Relaxed structures: YGa5Al

The amount of Ca in YGa5Al was varied, by putting it in place of one Y atom in cells of 42 and 28 atoms. In each cell the atoms and the lattice relaxed.

YGa5Al (P4/mmm), relaxed in HSE06 (doubtful: the k-mesh, or the interpolation on it, may be too coarse):
{"group": "P4/mmm", "cell": {"a": 4.547, "c": 6.667}, "sites": [["Al", "1b", 0, 0, 0.5], ["Ga", "1c", 0.5, 0.5, 0], ["Ga", "4i", 0, 0.5, 0.2968], ["Y", "1a", 0, 0, 0]]}

Ca substituting for Y in YGa5Al (P4/mmm), 16.7% Ca, relaxed in r2SCAN (doubtful: the k-mesh, or the interpolation on it, may be too coarse):
{"group": "C2/m", "cell": {"a": 12.654, "b": 13.599, "c": 9.96, "beta": 108.25}, "sites": [["Al", "4g", 0, 0.2505, 0], ["Al", "8j", 0.1668, 0.25, 0.6673], ["Ca", "2a", 0, 0, 0], ["Ga", "4h", 0, 0.1492, 0.5], ["Ga", "4h", 0, 0.3509, 0.5], ["Ga", "4i", 0.083, 0, 0.3319], ["Ga", "4i", 0.0832, 0.5, 0.3332], ["Ga", "4i", 0.2495, 0, 0.9999], ["Ga", "8j", 0.0829, 0.3517, 0.8328], ["Ga", "8j", 0.0829, 0.1483, 0.8338], ["Ga", "8j", 0.1659, 0.1485, 0.1661], ["Ga", "8j", 0.1662, 0.3515, 0.1679], ["Ga", "8j", 0.2497, 0.3511, 0.4997], ["Y", "2b", 0, 0.5, 0], ["Y", "4i", 0.1661, 0, 0.6658], ["Y", "4i", 0.1666, 0.5, 0.666]]}

Ca substituting for Y in YGa5Al (P4/mmm), 16.7% Ca, relaxed in PBEsol:
{"group": "C2/m", "cell": {"a": 12.559, "b": 13.544, "c": 9.899, "beta": 108.28}, "sites": [["Al", "4g", 0, 0.2504, 0], ["Al", "8j", 0.1668, 0.25, 0.6673], ["Ca", "2a", 0, 0, 0], ["Ga", "4h", 0, 0.1481, 0.5], ["Ga", "4h", 0, 0.3518, 0.5], ["Ga", "4i", 0.083, 0, 0.3322], ["Ga", "4i", 0.0831, 0.5, 0.3331], ["Ga", "4i", 0.2497, 0, 0.9999], ["Ga", "8j", 0.0831, 0.3527, 0.8329], ["Ga", "8j", 0.0831, 0.1472, 0.8339], ["Ga", "8j", 0.1661, 0.1474, 0.1662], ["Ga", "8j", 0.1663, 0.3525, 0.1676], ["Ga", "8j", 0.2497, 0.3521, 0.4998], ["Y", "2b", 0, 0.5, 0], ["Y", "4i", 0.1662, 0, 0.6657], ["Y", "4i", 0.1665, 0.5, 0.6658]]}

Ca substituting for Y in YGa5Al (P4/mmm), 16.7% Ca, relaxed in HSE06 (doubtful: the k-mesh, or the interpolation on it, may be too coarse):
{"group": "C2/m", "cell": {"a": 12.72, "b": 13.672, "c": 10.017, "beta": 108.27}, "sites": [["Al", "4g", 0, 0.2505, 0], ["Al", "8j", 0.1668, 0.25, 0.6671], ["Ca", "2a", 0, 0, 0], ["Ga", "4h", 0, 0.1488, 0.5], ["Ga", "4h", 0, 0.3512, 0.5], ["Ga", "4i", 0.0831, 0, 0.3323], ["Ga", "4i", 0.0833, 0.5, 0.3336], ["Ga", "4i", 0.2496, 0, 0.9998], ["Ga", "8j", 0.0827, 0.3521, 0.8327], ["Ga", "8j", 0.0828, 0.1481, 0.8334], ["Ga", "8j", 0.166, 0.1483, 0.1665], ["Ga", "8j", 0.1662, 0.3519, 0.168], ["Ga", "8j", 0.2498, 0.3516, 0.4999], ["Y", "2b", 0, 0.5, 0], ["Y", "4i", 0.1662, 0, 0.6661], ["Y", "4i", 0.1666, 0.5, 0.6662]]}

Ca substituting for Y in YGa5Al (P4/mmm), 25% Ca, relaxed in r2SCAN (doubtful: the k-mesh, or the interpolation on it, may be too coarse):
{"group": "I4/mmm", "cell": {"a": 9.0, "c": 13.441}, "sites": [["Al", "4d", 0, 0.5, 0.25], ["Al", "4e", 0, 0, 0.2505], ["Ca", "2a", 0, 0, 0], ["Ga", "8h", 0.2493, 0.2493, 0], ["Ga", "16n", 0, 0.2491, 0.1486], ["Ga", "16n", 0, 0.2499, 0.3516], ["Y", "2b", 0, 0, 0.5], ["Y", "4c", 0, 0.5, 0]]}

Ca substituting for Y in YGa5Al (P4/mmm), 25% Ca, relaxed in PBEsol:
{"group": "I4/mmm", "cell": {"a": 8.93, "c": 13.398}, "sites": [["Al", "4d", 0, 0.5, 0.25], ["Al", "4e", 0, 0, 0.2506], ["Ca", "2a", 0, 0, 0], ["Ga", "8h", 0.2495, 0.2495, 0], ["Ga", "16n", 0, 0.2492, 0.1476], ["Ga", "16n", 0, 0.25, 0.3526], ["Y", "2b", 0, 0, 0.5], ["Y", "4c", 0, 0.5, 0]]}

Ca substituting for Y in YGa5Al (P4/mmm), 25% Ca, relaxed in HSE06 (doubtful: the k-mesh, or the interpolation on it, may be too coarse):
{"group": "I4/mmm", "cell": {"a": 9.056, "c": 13.503}, "sites": [["Al", "4d", 0, 0.5, 0.25], ["Al", "4e", 0, 0, 0.2506], ["Ca", "2a", 0, 0, 0], ["Ga", "8h", 0.2495, 0.2495, 0], ["Ga", "16n", 0, 0.2493, 0.1485], ["Ga", "16n", 0, 0.2499, 0.352], ["Y", "2b", 0, 0, 0.5], ["Y", "4c", 0, 0.5, 0]]}
